Orthorhombic BaSrCuO2F2 from first principles

BaSrCuO2F2 was built from Sr2CuO2F2 (I4/mmm) by replacing 50% of the Sr by Pb in an ordered pattern, then replacing Pb by Ba.

r2SCAN: meta-GGA DFT (our DFT code), gave the structure
PBEsol: plane-wave DFT (our DFT code), relaxed for itself
SevenNet-0: machine-learned potential, relaxed for itself

Computing times, on virtual CPUs of a shared Intel Xeon server
Method | k-points | One run
r2SCAN (our DFT code) | 6×5×6 | 4.8 min on 1 CPU
PBEsol (our DFT code) | 6×5×6 | 3.3 min on 1 CPU
r2SCAN-L (VASP) | 6×5×6 | not given
r2SCAN+rVV10 (our DFT code) | 6×5×6 | 2.4 min on 1 CPU
HSE06 (our DFT code) | 6×5×6 | 3.7 min on 8 CPUs
SevenNet-0 | n/a | under 1 s on 1 CPU
PBEsol+DMFT (w2dynamics) | 6×6×6 | not given
One run is the wall time to compute the 14-atom cell from scratch, at fixed geometry with those k-points, plus any analysis of its bands, orbitals and charges, which differs between methods. DMFT's k-points and times are for primitive cells, which can have fewer atoms, and one run covers its bands and all the iterations of its loop.

The density of states is a broadened average over interpolated bands, and can be 20% or more from the value at the Fermi level itself.

Orthorhombic, Cmcm (No. 63), with a = 5.711 Å, b = 13.468 Å, c = 5.673 Å
O 8d (1/4, 1/4, 0)
F 8e (0.269, 0, 0)
Cu 4c (0, 0.7497, 1/4)
Sr 4c (0, 0.3830, 1/4)
Ba 4c (0, 0.1145, 1/4)

Property | r2SCAN | PBEsol | SevenNet-0
Formation energy (eV/atom) | −2.819 | −2.623 | −2.591
Volume per atom (Å³) | 15.59 | 15.26 | 16.20
Bulk modulus (GPa) | 94 | 94 | 82
Density of states within 0.4 eV of E_F (states/eV per atom) | 0.12 | 0.16 | n/a
Shear modulus (GPa) | 43 | 42 | 36
Debye temperature from elasticity (K) | 373 | 370 | 347
Highest phonon at Γ (cm⁻¹) | n/a | 411 | 386

It has no band gap in r2SCAN, and the states at the Fermi level are mainly Cu d and O p. It has none in HSE06 either. Dynamical mean-field theory (PBEsol+DMFT in w2dynamics; U = 9.4 eV and J = 0.98 eV on Cu d; a static U of 12 eV on F p and 8 eV on O p) describes the paramagnet at 600 K. Such results depend on U and J, and some true Mott insulators stay metals. The paramagnet is a Fermi liquid. It has a mass enhancement of 1.2 and no large unscreened d moment.

At 0 K, PBEsol finds no imaginary vibration at the zone centre.